Crystal record: SrMgNi4O8 (I-4m2)

The starting structure is that of MgFe2O4 (I4_1/amd), with half of the Mg replaced by Sr and Fe replaced by Ni in one ordered arrangement.

How was it computed?
VASP relaxed the cell in PBEsol, with PBE PAW potentials (O, Mg, Ni, Sr_sv), a 520 eV cutoff, Gaussian smearing of 0.02 eV. That geometry also served for mBJ (VASP) and local-orbital PBEsol+U (SIESTA; U = 4.5 eV on Ni 3d).

Computing times, on virtual CPUs of a shared server
Method | k-points | One run
PBEsol (VASP) | 6×6×6 | not given
PBEsol+U (SIESTA) | 6×6×6 | 3.1 min on 4 CPUs
mBJ (VASP) | 6×6×6 | not given
One run is the wall time to compute the 14-atom cell from scratch, at fixed geometry with those k-points, plus any analysis of its bands, orbitals and charges, which differs between methods.

A machine-learned potential finds that this structure, once disturbed, distorts and gains at least 12 meV per atom. The spins were started parallel.

Where are the atoms?
The crystal is tetragonal (I-4m2). Its primitive cell in POSCAR format:
SrMgNi4O8
1.0
-2.7423 2.7423 5.6526
2.7423 -2.7423 5.6526
2.7423 2.7423 -5.6526
O Mg Ni Sr
8 1 4 1
Direct
0.0883 0.3099 0.2217
0.6136 0.3379 0.7243
0.6621 0.3864 0.2757
0.1107 0.3864 0.7243
0.1334 0.9117 0.2217
0.6901 0.9117 0.7783
0.6136 0.8893 0.2757
0.0883 0.8666 0.7783
0.5 0.5 0
0.3491 0.0954 0.2537
0.8418 0.0954 0.7463
0.9046 0.1582 0.2537
0.9046 0.6509 0.7463
0.25 0.75 0.5

What does the calculation predict?
Property | Method and value
Band gap (eV) | PBEsol gives 0.07, mBJ gives 1.83, PBEsol+U gives 1.34
Formation energy (eV/atom) | PBEsol gives −1.357
Spin moment per atom (μB) | PBEsol gives 0.29, mBJ gives 0.29, PBEsol+U gives 0.29
Volume per atom (Å³) | PBEsol gives 12.15

The PBEsol gap is so narrow that the bands may be crossed or inverted.

What is known of its stability?
In PBEsol an antiparallel order lies 95 meV per Ni atom lower and has a gap of 0.16 eV.